Relaxed structures: Cd5ZnS3Te3

One point defect at a time was put into Cd5ZnS3Te3: Te-on-Cd antisite (site 4 of 5); S-on-Te antisite (site 3 of 3); Cd interstitial. The perfect cell has 36 atoms. Its lattice was held, and the atoms relaxed.

Cd5ZnS3Te3 (Cm), relaxed in r2SCAN:
{"group": "Cm", "cell": {"a": 16.166, "b": 4.353, "c": 10.188, "beta": 105.36}, "sites": [["Cd", "2a", 0.0447, 0.5, 0.1321], ["Cd", "2a", 0.093, 0.5, 0.7139], ["Cd", "2a", 0.2158, 0, 0.4219], ["Cd", "2a", 0.2905, 0, 0.0394], ["Cd", "2a", 0.3972, 0.5, 0.7808], ["S", "2a", 0.0085, 0, 0.6411], ["S", "2a", 0.0604, 0, 0.273], ["S", "2a", 0.4125, 0, 0.9245], ["Te", "2a", 0.1766, 0.5, 0.9931], ["Te", "2a", 0.2327, 0.5, 0.5985], ["Te", "2a", 0.364, 0, 0.3247], ["Zn", "2a", 0.4582, 0.5, 0.4032]]}

A neutral Te-on-Cd antisite (site 4 of 5) in Cd5ZnS3Te3 (Cm), 36-atom cell, relaxed in r2SCAN:
36
Lattice="-2.7118 0 9.8209 -8.0832 -6.5294 -0.0112 8.0832 -6.5294 0.0112" pbc="T T T"
Te -5.219 -8.706 0.023
Cd -3.483 -6.543 0.45
Cd 4.6 -4.339 0.461
Cd 0.199 -10.853 1.419
Cd 0.199 -6.559 1.419
Cd 0.238 -2.176 1.359
S -7.825 -6.524 2.71
S 0.258 -4.358 2.721
S 0.284 -8.706 2.791
Te -2.988 -2.176 3.103
Te -3.045 -10.907 3.236
Te -3.045 -6.505 3.236
Zn -1.771 -8.706 3.996
Zn 6.319 -6.617 4.016
Zn -1.765 -4.265 4.004
Cd 2.532 -8.706 4.165
Cd -5.718 -6.544 4.165
Cd 2.365 -4.338 4.176
Te -5.97 -8.706 5.912
Te 2.175 -6.527 5.889
Te -5.908 -4.355 5.877
S -1.618 -8.706 6.334
S -9.623 -6.52 6.3
S -1.54 -4.362 6.311
Cd -0.406 -10.871 6.947
Cd -0.406 -6.541 6.947
Cd -0.461 -2.176 7.114
Cd 4.366 -6.488 7.637
Cd -3.717 -4.394 7.626
Cd -3.808 -8.706 7.691
S -3.632 -2.176 8.927
S -3.941 -10.884 9.106
S -3.941 -6.527 9.106
Te 1.638 -8.706 9.345
Te -0.002 -6.432 9.749
Te -8.086 -4.451 9.738

A neutral Te-on-Cd antisite (site 4 of 5) in Cd5ZnS3Te3 (Cm), 36-atom cell, relaxed in PBEsol:
36
Lattice="-2.6887 0 9.7434 -7.9989 -6.4621 -0.0069 7.9989 -6.4621 0.0069" pbc="T T T"
Te -5.182 -8.616 0.026
Cd -3.446 -6.48 0.445
Cd 4.553 -4.291 0.451
Cd 0.217 -10.741 1.407
Cd 0.217 -6.491 1.407
Cd 0.24 -2.154 1.365
S -7.748 -6.454 2.702
S 0.251 -4.316 2.709
S 0.288 -8.616 2.773
Te -2.962 -2.154 3.006
Te -3.023 -10.795 3.206
Te -3.023 -6.437 3.206
Zn -1.756 -8.616 3.966
Zn 6.233 -6.554 3.979
Zn -1.766 -4.216 3.972
Cd 2.519 -8.616 4.119
Cd -5.662 -6.471 4.144
Cd 2.336 -4.3 4.151
Te 2.148 -6.473 5.846
Te -5.851 -4.297 5.839
Te -5.912 -8.616 5.874
S -1.607 -8.616 6.288
S -9.536 -6.46 6.256
S -1.537 -4.311 6.263
Cd -0.411 -10.761 6.899
Cd -0.411 -6.471 6.899
Cd -0.456 -2.154 7.059
Cd -3.77 -8.616 7.636
Cd 4.313 -6.41 7.581
Cd -3.686 -4.36 7.574
S -3.608 -2.154 8.869
S -3.897 -10.768 9.04
S -3.897 -6.464 9.04
Te 1.657 -8.616 9.244
Te -0.005 -6.352 9.664
Te -8.004 -4.418 9.657

A neutral S-on-Te antisite (site 3 of 3) in Cd5ZnS3Te3 (Cm), 36-atom cell, relaxed in r2SCAN:
36
Lattice="-2.7118 0 9.8209 -8.0832 -6.5294 -0.0112 8.0832 -6.5294 0.0112" pbc="T T T"
Cd 4.433 -8.546 0.374
Cd -3.443 -6.529 0.369
Cd 4.433 -4.513 0.374
Cd 0.577 -6.529 1.189
Cd 0.336 -10.884 1.28
Cd 0.336 -2.175 1.28
S 0.284 -8.676 2.643
S 0.284 -4.383 2.643
S -7.849 -6.529 2.668
Te -3.081 -10.886 3.165
Te -3.069 -6.529 3.174
Te -3.081 -2.173 3.165
Zn -1.728 -8.684 3.942
Zn -1.728 -4.375 3.942
Zn 6.306 -6.529 3.969
Cd -5.731 -6.529 4.117
Cd 2.349 -8.699 4.179
Cd 2.349 -4.36 4.179
Te -5.943 -8.693 5.872
Te 2.105 -6.529 5.935
Te -5.943 -4.366 5.872
S -1.584 -8.686 6.312
S -9.685 -6.529 6.289
S -1.584 -4.373 6.312
Cd -0.433 -10.878 7.015
Cd -0.433 -2.181 7.015
Cd -0.42 -6.529 7.197
Cd -3.783 -8.739 7.674
Cd 4.309 -6.529 7.683
Cd -3.783 -4.32 7.674
S -4.014 -10.907 9.105
S -3.847 -6.529 9.069
S -4.014 -2.152 9.105
S 0.168 -6.529 9.723
Te -7.919 -8.725 9.751
Te -7.919 -4.334 9.751

A neutral S-on-Te antisite (site 3 of 3) in Cd5ZnS3Te3 (Cm), 36-atom cell, relaxed in PBEsol:
36
Lattice="-2.6887 0 9.7434 -7.9989 -6.4621 -0.0069 7.9989 -6.4621 0.0069" pbc="T T T"
Cd 4.387 -8.458 0.364
Cd -3.401 -6.462 0.366
Cd 4.387 -4.466 0.364
Cd 0.576 -6.462 1.178
Cd 0.336 -10.773 1.269
Cd 0.336 -2.152 1.269
S 0.281 -8.586 2.618
S -7.77 -6.462 2.65
S 0.281 -4.338 2.618
Te -3.055 -10.772 3.132
Te -3.046 -6.462 3.145
Te -3.055 -2.153 3.132
Zn -1.715 -8.595 3.913
Zn 6.232 -6.462 3.938
Zn -1.715 -4.329 3.913
Cd 2.322 -8.612 4.143
Cd -5.678 -6.462 4.089
Cd 2.322 -4.312 4.143
Te -5.884 -8.603 5.832
Te -5.884 -4.321 5.832
Te 2.084 -6.462 5.883
S -9.588 -6.462 6.249
S -1.572 -8.595 6.266
S -1.572 -4.329 6.266
Cd -0.432 -10.765 6.965
Cd -0.432 -2.159 6.965
Cd -0.413 -6.462 7.138
Cd -3.748 -8.649 7.618
Cd 4.26 -6.462 7.623
Cd -3.748 -4.275 7.618
S -3.976 -10.794 9.035
S -3.808 -6.462 8.997
S -3.976 -2.13 9.035
S 0.161 -6.462 9.64
Te -7.841 -8.63 9.678
Te -7.841 -4.294 9.678

A neutral Cd interstitial in Cd5ZnS3Te3 (Cm), 36-atom cell, spin-polarized, relaxed in r2SCAN:
37
Lattice="-2.7118 0 9.8209 -8.0832 -6.5294 -0.0112 8.0832 -6.5294 0.0112" pbc="T T T"
Cd 4.485 -8.644 0.321
Cd -3.598 -6.473 0.309
Cd 4.526 -4.294 0.386
Cd 0.371 -10.824 1.323
Cd 0.266 -6.445 1.333
Cd 0.266 -2.143 1.333
Cd -5.137 -4.294 2.595
S 0.146 -8.594 2.698
S -7.938 -6.524 2.686
S 0.143 -4.294 2.726
Te -3.167 -10.824 3.184
Te -3.147 -6.526 3.164
Te -3.147 -2.062 3.164
Zn -1.824 -8.678 3.94
Zn 6.259 -6.439 3.952
Zn -1.865 -4.294 3.977
Cd -5.87 -6.557 4.24
Cd 2.267 -4.294 4.152
Cd 2.213 -8.561 4.251
Te -5.932 -4.294 5.934
Te -6.009 -8.702 5.952
Te 2.074 -6.415 5.964
S -1.694 -8.61 6.262
S -9.777 -6.508 6.25
S -1.701 -4.294 6.304
Cd -0.524 -10.824 6.694
Cd -0.522 -6.454 7.033
Cd -0.522 -2.135 7.033
Cd -3.814 -8.67 7.718
Cd 4.27 -6.448 7.729
Cd -3.819 -4.294 7.774
S -3.957 -10.824 9.139
S -3.985 -6.492 9.104
S -3.985 -2.096 9.104
Te 0.096 -10.824 9.414
Te -8.02 -8.663 9.766
Te 0.063 -6.455 9.777

A neutral Cd interstitial in Cd5ZnS3Te3 (Cm), 36-atom cell, spin-polarized, relaxed in PBEsol:
37
Lattice="-2.6887 0 9.7434 -7.9989 -6.4621 -0.0069 7.9989 -6.4621 0.0069" pbc="T T T"
Cd 4.429 -8.559 0.324
Cd -3.57 -6.403 0.317
Cd 4.475 -4.25 0.37
Cd 0.375 -10.712 1.295
Cd 0.26 -6.382 1.327
Cd 0.26 -2.118 1.327
Cd -5.056 -4.25 2.576
S 0.175 -8.52 2.674
S -7.824 -6.442 2.667
S 0.132 -4.25 2.704
Te -3.141 -10.712 3.146
Te -3.108 -6.481 3.135
Te -3.108 -2.019 3.135
Zn -1.785 -8.609 3.913
Zn 6.214 -6.353 3.919
Zn -1.871 -4.25 3.944
Cd 2.238 -4.25 4.113
Cd 2.218 -8.452 4.217
Cd -5.781 -6.51 4.21
Te -5.958 -8.624 5.917
Te 2.041 -6.338 5.924
Te -5.877 -4.25 5.865
S -1.686 -8.519 6.219
S -9.685 -6.443 6.212
S -1.707 -4.25 6.258
Cd -0.524 -10.712 6.637
Cd -0.531 -6.382 6.98
Cd -0.531 -2.117 6.98
Cd -3.784 -8.577 7.663
Cd 4.215 -6.385 7.67
Cd -3.805 -4.25 7.717
S -3.955 -6.425 9.038
S -3.955 -2.075 9.038
S -3.922 -10.712 9.064
Te 0.079 -10.712 9.338
Te -7.95 -8.574 9.69
Te 0.049 -6.387 9.697
